Relaxed structures: Ba2TiSnO6

In Ba2TiSnO6, a fraction x of the Ba atoms was replaced by Pb. Every composition used one cell of 10 atoms with 2 of these sites, and the atoms and the lattice relaxed.

Ba2TiSnO6 (P4/mmm), relaxed in PBEsol+U (VASP):
{"group": "P4/mmm", "cell": {"a": 5.745, "c": 4.075}, "sites": [["Ba", "2f", 0, 0.5, 0], ["O", "1a", 0, 0, 0], ["O", "1c", 0.5, 0.5, 0], ["O", "4k", 0.2554, 0.2554, 0.5], ["Sn", "1b", 0, 0, 0.5], ["Ti", "1d", 0.5, 0.5, 0.5]]}

Ba2TiSnO6 (P4/mmm), relaxed in GAM (VASP):
{"group": "P4/mmm", "cell": {"a": 5.823, "c": 4.14}, "sites": [["Ba", "2f", 0, 0.5, 0], ["O", "1a", 0, 0, 0], ["O", "1c", 0.5, 0.5, 0], ["O", "4k", 0.2566, 0.2566, 0.5], ["Sn", "1b", 0, 0, 0.5], ["Ti", "1d", 0.5, 0.5, 0.5]]}

Ba2TiSnO6 (P4/mmm), relaxed in r2SCAN+rVV10 (VASP):
{"group": "P4/mmm", "cell": {"a": 5.727, "c": 4.066}, "sites": [["Ba", "2f", 0, 0.5, 0], ["O", "1a", 0, 0, 0], ["O", "1c", 0.5, 0.5, 0], ["O", "4k", 0.2563, 0.2563, 0.5], ["Sn", "1b", 0, 0, 0.5], ["Ti", "1d", 0.5, 0.5, 0.5]]}

BaPbTiSnO6 (Pmmm), unstable to distortion according to a learned potential, relaxed in PBEsol (GPAW):
{"group": "Pmmm", "cell": {"a": 4.039, "b": 5.679, "c": 5.684}, "sites": [["Ba", "1a", 0, 0, 0], ["O", "1c", 0, 0, 0.5], ["O", "1e", 0, 0.5, 0], ["O", "4v", 0.5, 0.2451, 0.2574], ["Pb", "1g", 0, 0.5, 0.5], ["Sn", "1f", 0.5, 0.5, 0], ["Ti", "1d", 0.5, 0, 0.5]]}

BaPbTiSnO6 (Pmmm), unstable to distortion according to a learned potential, relaxed in r2SCAN (VASP):
{"group": "Pmmm", "cell": {"a": 4.053, "b": 5.701, "c": 5.706}, "sites": [["Ba", "1a", 0, 0, 0], ["O", "1c", 0, 0, 0.5], ["O", "1e", 0, 0.5, 0], ["O", "4v", 0.5, 0.2452, 0.2574], ["Pb", "1g", 0, 0.5, 0.5], ["Sn", "1f", 0.5, 0.5, 0], ["Ti", "1d", 0.5, 0, 0.5]]}

BaPbTiSnO6 (Pmmm), unstable to distortion according to a learned potential, relaxed in PBEsol+U (VASP):
{"group": "Pmmm", "cell": {"a": 4.049, "b": 5.7, "c": 5.706}, "sites": [["Ba", "1a", 0, 0, 0], ["O", "1c", 0, 0, 0.5], ["O", "1e", 0, 0.5, 0], ["O", "4v", 0.5, 0.2462, 0.2566], ["Pb", "1g", 0, 0.5, 0.5], ["Sn", "1f", 0.5, 0.5, 0], ["Ti", "1d", 0.5, 0, 0.5]]}

BaPbTiSnO6 (Pmmm), unstable to distortion according to a learned potential, relaxed in GAM (VASP):
{"group": "Pmmm", "cell": {"a": 4.12, "b": 5.785, "c": 5.785}, "sites": [["Ba", "1h", 0.5, 0.5, 0.5], ["O", "1d", 0.5, 0, 0.5], ["O", "1f", 0.5, 0.5, 0], ["O", "4u", 0, 0.2431, 0.2558], ["Pb", "1b", 0.5, 0, 0], ["Sn", "1e", 0, 0.5, 0], ["Ti", "1c", 0, 0, 0.5]]}

BaPbTiSnO6 (Pmmm), unstable to distortion according to a learned potential, relaxed in r2SCAN+rVV10 (VASP):
{"group": "Pmmm", "cell": {"a": 4.041, "b": 5.684, "c": 5.689}, "sites": [["Ba", "1a", 0, 0, 0], ["O", "1c", 0, 0, 0.5], ["O", "1e", 0, 0.5, 0], ["O", "4v", 0.5, 0.2452, 0.2574], ["Pb", "1g", 0, 0.5, 0.5], ["Sn", "1f", 0.5, 0.5, 0], ["Ti", "1d", 0.5, 0, 0.5]]}

Pb2TiSnO6 (P4/mmm), unstable to distortion according to a learned potential, relaxed in HSE06 (VASP):
{"group": "P4/mmm", "cell": {"a": 5.643, "c": 4.015}, "sites": [["O", "1a", 0, 0, 0], ["O", "1c", 0.5, 0.5, 0], ["O", "4k", 0.2563, 0.2563, 0.5], ["Pb", "2f", 0, 0.5, 0], ["Sn", "1b", 0, 0, 0.5], ["Ti", "1d", 0.5, 0.5, 0.5]]}

Pb2TiSnO6 (P4/mmm), unstable to distortion according to a learned potential, relaxed in PBEsol+U (VASP):
{"group": "P4/mmm", "cell": {"a": 5.663, "c": 4.02}, "sites": [["O", "1a", 0, 0, 0], ["O", "1c", 0.5, 0.5, 0], ["O", "4k", 0.255, 0.255, 0.5], ["Pb", "2f", 0, 0.5, 0], ["Sn", "1b", 0, 0, 0.5], ["Ti", "1d", 0.5, 0.5, 0.5]]}

Pb2TiSnO6 (P4/mmm), unstable to distortion according to a learned potential, relaxed in GAM (VASP):
{"group": "P4/mmm", "cell": {"a": 5.749, "c": 4.093}, "sites": [["O", "1a", 0, 0, 0], ["O", "1c", 0.5, 0.5, 0], ["O", "4k", 0.2562, 0.2562, 0.5], ["Pb", "2f", 0, 0.5, 0], ["Sn", "1b", 0, 0, 0.5], ["Ti", "1d", 0.5, 0.5, 0.5]]}
